Relaxed structures: CuAlCl4

A uniaxial stress strained CuAlCl4 along [100]. Positive strain is tensile. Indices refer to the conventional cell of the ordered crystal (P2/m). On the hexagonal axes of the simpler crystal in which Cu and Al aren't told apart, [100] is of the type <0001>. The atoms and the rest of the lattice relaxed, so that the only stress is the imposed one.

CuAlCl4 (P2/m), unstable to distortion according to a learned potential, relaxed in PBE+D3(BJ) (VASP):
{"group": "P2/m", "cell": {"a": 5.75, "b": 3.46, "c": 6.239, "beta": 91.98}, "sites": [["Al", "1a", 0, 0, 0], ["Cl", "2m", 0.2194, 0, 0.701], ["Cl", "2n", 0.2394, 0.5, 0.1497], ["Cu", "1f", 0, 0.5, 0.5]]}

CuAlCl4 (P2/m), -2.4% uniaxial strain along [100], relaxed in PBE+D3(BJ) (VASP):
{"group": "P2/m", "cell": {"a": 5.613, "b": 3.467, "c": 6.241, "beta": 91.34}, "sites": [["Al", "1a", 0, 0, 0], ["Cl", "2m", 0.2247, 0, 0.6988], ["Cl", "2n", 0.2428, 0.5, 0.1484], ["Cu", "1f", 0, 0.5, 0.5]]}

CuAlCl4 (P2/m), -1.2% uniaxial strain along [100], relaxed in PBE+D3(BJ) (VASP):
{"group": "P2/m", "cell": {"a": 5.682, "b": 3.463, "c": 6.24, "beta": 91.65}, "sites": [["Al", "1a", 0, 0, 0], ["Cl", "2m", 0.222, 0, 0.6999], ["Cl", "2n", 0.2411, 0.5, 0.1489], ["Cu", "1f", 0, 0.5, 0.5]]}

CuAlCl4 (P2/m), +1.2% uniaxial strain along [100], relaxed in PBE+D3(BJ) (VASP):
{"group": "P2/m", "cell": {"a": 5.82, "b": 3.458, "c": 6.237, "beta": 92.05}, "sites": [["Al", "1a", 0, 0, 0], ["Cl", "2m", 0.217, 0, 0.7013], ["Cl", "2n", 0.2373, 0.5, 0.1496], ["Cu", "1f", 0, 0.5, 0.5]]}

CuAlCl4 (P2/m), +2.4% uniaxial strain along [100], relaxed in PBE+D3(BJ) (VASP):
{"group": "P2/m", "cell": {"a": 5.889, "b": 3.456, "c": 6.238, "beta": 92.27}, "sites": [["Al", "1a", 0, 0, 0], ["Cl", "2m", 0.2145, 0, 0.702], ["Cl", "2n", 0.2353, 0.5, 0.15], ["Cu", "1f", 0, 0.5, 0.5]]}

CuAlCl4 (P2/m), +2.4% uniaxial strain along [100], other dimensions held, relaxed in PBE+D3(BJ) (VASP):
{"group": "P2/m", "cell": {"a": 5.889, "b": 3.46, "c": 6.24, "beta": 92.14}, "sites": [["Al", "1a", 0, 0, 0], ["Cl", "2m", 0.2143, 0, 0.7016], ["Cl", "2n", 0.2351, 0.5, 0.1495], ["Cu", "1f", 0, 0.5, 0.5]]}
